Relaxed structures: Au3Sb2

In Au3Sb2, one Sb atom in 14 was replaced by Ga, As or Pb. All runs used one cell of 35 atoms, in which the atoms and the lattice relaxed.

Au3Sb2 (R-3m), relaxed in r2SCAN:
{"group": "R-3m", "cell": {"a": 3.994, "c": 24.378}, "sites": [["Au", "3a", 0, 0, 0], ["Au", "6c", 0, 0, 0.1987], ["Sb", "6c", 0, 0, 0.4035]]}

Au3Sb2 (R-3m), relaxed in PBEsol:
{"group": "R-3m", "cell": {"a": 3.962, "c": 24.154}, "sites": [["Au", "3a", 0, 0, 0], ["Au", "6c", 0, 0, 0.1984], ["Sb", "6c", 0, 0, 0.4037]]}

Au3Sb2 (R-3m), relaxed in HSE06:
{"group": "R-3m", "cell": {"a": 3.99, "c": 24.392}, "sites": [["Au", "3a", 0, 0, 0], ["Au", "6c", 0, 0, 0.1988], ["Sb", "6c", 0, 0, 0.4037]]}

Ga substituting for Sb in Au3Sb2 (R-3m), 1 in 14, relaxed in r2SCAN:
{"group": "R3", "cell": {"a": 10.586, "c": 24.034}, "sites": [["Au", "3a", 0, 0, 0.2297], ["Au", "3a", 0, 0, 0.4287], ["Au", "3a", 0, 0, 0.6269], ["Au", "9b", 0.0431, 0.806, 0.2939], ["Au", "9b", 0.0447, 0.8168, 0.8943], ["Au", "9b", 0.0511, 0.8126, 0.0949], ["Au", "9b", 0.1414, 0.4272, 0.6269], ["Au", "9b", 0.1444, 0.4267, 0.2297], ["Au", "9b", 0.1517, 0.44, 0.4314], ["Ga", "3a", 0, 0, 0.8316], ["Sb", "3a", 0, 0, 0.0234], ["Sb", "9b", 0.0472, 0.8098, 0.6926], ["Sb", "9b", 0.0505, 0.8097, 0.4987], ["Sb", "9b", 0.1413, 0.4302, 0.0254], ["Sb", "9b", 0.1436, 0.425, 0.832]]}

Ga substituting for Sb in Au3Sb2 (R-3m), 1 in 14, relaxed in PBEsol:
{"group": "R3", "cell": {"a": 10.516, "c": 23.732}, "sites": [["Au", "3a", 0, 0, 0.0878], ["Au", "3a", 0, 0, 0.2855], ["Au", "3a", 0, 0, 0.4843], ["Au", "9b", 0.0442, 0.2239, 0.949], ["Au", "9b", 0.0472, 0.2394, 0.7544], ["Au", "9b", 0.0518, 0.2407, 0.1508], ["Au", "9b", 0.1377, 0.7069, 0.0876], ["Au", "9b", 0.1457, 0.7186, 0.2863], ["Au", "9b", 0.1501, 0.7115, 0.4865], ["Ga", "3a", 0, 0, 0.8816], ["Sb", "3a", 0, 0, 0.6907], ["Sb", "9b", 0.04, 0.2355, 0.3552], ["Sb", "9b", 0.0516, 0.2408, 0.549], ["Sb", "9b", 0.1424, 0.7138, 0.689], ["Sb", "9b", 0.1437, 0.7172, 0.8821]]}

Ga substituting for Sb in Au3Sb2 (R-3m), 1 in 14, relaxed in HSE06:
{"group": "R3", "cell": {"a": 10.601, "c": 23.962}, "sites": [["Au", "3a", 0, 0, 0.373], ["Au", "3a", 0, 0, 0.5711], ["Au", "3a", 0, 0, 0.7704], ["Au", "9b", 0.0451, 0.2279, 0.2353], ["Au", "9b", 0.0476, 0.241, 0.0397], ["Au", "9b", 0.0513, 0.24, 0.4372], ["Au", "9b", 0.1392, 0.71, 0.3727], ["Au", "9b", 0.1471, 0.7182, 0.572], ["Au", "9b", 0.1495, 0.7112, 0.7721], ["Ga", "3a", 0, 0, 0.1685], ["Sb", "3a", 0, 0, 0.9788], ["Sb", "9b", 0.0441, 0.2354, 0.6414], ["Sb", "9b", 0.0526, 0.242, 0.8344], ["Sb", "9b", 0.1427, 0.7171, 0.1677], ["Sb", "9b", 0.1432, 0.7135, 0.9737]]}

As substituting for Sb in Au3Sb2 (R-3m), 1 in 14, relaxed in r2SCAN:
{"group": "R3", "cell": {"a": 10.52, "c": 24.353}, "sites": [["As", "3a", 0, 0, 0.1673], ["Au", "3a", 0, 0, 0.3725], ["Au", "3a", 0, 0, 0.571], ["Au", "3a", 0, 0, 0.7705], ["Au", "9b", 0.0461, 0.2298, 0.236], ["Au", "9b", 0.0474, 0.2383, 0.0392], ["Au", "9b", 0.0487, 0.2386, 0.4365], ["Au", "9b", 0.1361, 0.7064, 0.3738], ["Au", "9b", 0.1441, 0.7171, 0.5718], ["Au", "9b", 0.1504, 0.7127, 0.7724], ["Sb", "3a", 0, 0, 0.9743], ["Sb", "9b", 0.0381, 0.2341, 0.6414], ["Sb", "9b", 0.0482, 0.2396, 0.8345], ["Sb", "9b", 0.1418, 0.7139, 0.9747], ["Sb", "9b", 0.1419, 0.714, 0.168]]}

As substituting for Sb in Au3Sb2 (R-3m), 1 in 14, relaxed in PBEsol:
{"group": "R3", "cell": {"a": 10.435, "c": 24.136}, "sites": [["As", "3a", 0, 0, 0.1672], ["Au", "3a", 0, 0, 0.3729], ["Au", "3a", 0, 0, 0.5709], ["Au", "3a", 0, 0, 0.7703], ["Au", "9b", 0.0458, 0.2285, 0.2358], ["Au", "9b", 0.0472, 0.2383, 0.0394], ["Au", "9b", 0.0496, 0.2394, 0.4361], ["Au", "9b", 0.1354, 0.7052, 0.3742], ["Au", "9b", 0.144, 0.7178, 0.5718], ["Au", "9b", 0.1509, 0.7123, 0.7722], ["Sb", "3a", 0, 0, 0.9745], ["Sb", "9b", 0.0372, 0.2338, 0.6414], ["Sb", "9b", 0.0487, 0.2395, 0.8346], ["Sb", "9b", 0.1416, 0.7138, 0.975], ["Sb", "9b", 0.1427, 0.7147, 0.1676]]}

As substituting for Sb in Au3Sb2 (R-3m), 1 in 14, relaxed in HSE06:
{"group": "R3", "cell": {"a": 10.481, "c": 24.505}, "sites": [["As", "3a", 0, 0, 0.8828], ["Au", "3a", 0, 0, 0.0861], ["Au", "3a", 0, 0, 0.2853], ["Au", "3a", 0, 0, 0.4852], ["Au", "9b", 0.0462, 0.2284, 0.95], ["Au", "9b", 0.0463, 0.2369, 0.7531], ["Au", "9b", 0.0477, 0.238, 0.1503], ["Au", "9b", 0.1341, 0.7031, 0.0884], ["Au", "9b", 0.1443, 0.7176, 0.2862], ["Au", "9b", 0.1514, 0.7118, 0.4873], ["Sb", "3a", 0, 0, 0.6878], ["Sb", "9b", 0.0326, 0.2318, 0.3556], ["Sb", "9b", 0.0469, 0.2398, 0.5483], ["Sb", "9b", 0.1403, 0.7138, 0.6897], ["Sb", "9b", 0.141, 0.7116, 0.882]]}

Pb substituting for Sb in Au3Sb2 (R-3m), 1 in 14, relaxed in r2SCAN:
{"group": "R3", "cell": {"a": 10.629, "c": 24.232}, "sites": [["Au", "3a", 0, 0, 0.3733], ["Au", "3a", 0, 0, 0.5723], ["Au", "3a", 0, 0, 0.7697], ["Au", "9b", 0.0474, 0.2376, 0.4376], ["Au", "9b", 0.048, 0.2388, 0.0402], ["Au", "9b", 0.0493, 0.2456, 0.2398], ["Au", "9b", 0.1352, 0.7149, 0.7679], ["Au", "9b", 0.1442, 0.713, 0.5712], ["Au", "9b", 0.1509, 0.725, 0.3711], ["Pb", "3a", 0, 0, 0.1675], ["Sb", "3a", 0, 0, 0.9778], ["Sb", "9b", 0.0509, 0.2401, 0.8345], ["Sb", "9b", 0.0599, 0.2422, 0.6424], ["Sb", "9b", 0.1428, 0.7167, 0.1681], ["Sb", "9b", 0.1461, 0.715, 0.9738]]}

Pb substituting for Sb in Au3Sb2 (R-3m), 1 in 14, relaxed in PBEsol:
{"group": "R3", "cell": {"a": 10.562, "c": 23.912}, "sites": [["Au", "3a", 0, 0, 0.0551], ["Au", "3a", 0, 0, 0.6595], ["Au", "3a", 0, 0, 0.8564], ["Au", "9b", 0.046, 0.8113, 0.5241], ["Au", "9b", 0.0485, 0.8022, 0.3277], ["Au", "9b", 0.058, 0.8171, 0.7237], ["Au", "9b", 0.1367, 0.4207, 0.8553], ["Au", "9b", 0.1424, 0.4277, 0.0547], ["Au", "9b", 0.1435, 0.4301, 0.6579], ["Pb", "3a", 0, 0, 0.2609], ["Sb", "3a", 0, 0, 0.451], ["Sb", "9b", 0.0487, 0.8122, 0.1211], ["Sb", "9b", 0.0489, 0.8086, 0.927], ["Sb", "9b", 0.1435, 0.4271, 0.2613], ["Sb", "9b", 0.1501, 0.4245, 0.4529]]}

Pb substituting for Sb in Au3Sb2 (R-3m), 1 in 14, relaxed in HSE06:
{"group": "R3", "cell": {"a": 10.695, "c": 23.93}, "sites": [["Au", "3a", 0, 0, 0.3739], ["Au", "3a", 0, 0, 0.5722], ["Au", "3a", 0, 0, 0.7695], ["Au", "9b", 0.049, 0.2377, 0.4387], ["Au", "9b", 0.049, 0.2427, 0.0408], ["Au", "9b", 0.0501, 0.2474, 0.2401], ["Au", "9b", 0.1334, 0.7157, 0.7667], ["Au", "9b", 0.1461, 0.7124, 0.5712], ["Au", "9b", 0.1539, 0.7296, 0.37], ["Pb", "3a", 0, 0, 0.1665], ["Sb", "3a", 0, 0, 0.9828], ["Sb", "9b", 0.0531, 0.2412, 0.8345], ["Sb", "9b", 0.0659, 0.2446, 0.6425], ["Sb", "9b", 0.1421, 0.7186, 0.1674], ["Sb", "9b", 0.1481, 0.7156, 0.9732]]}
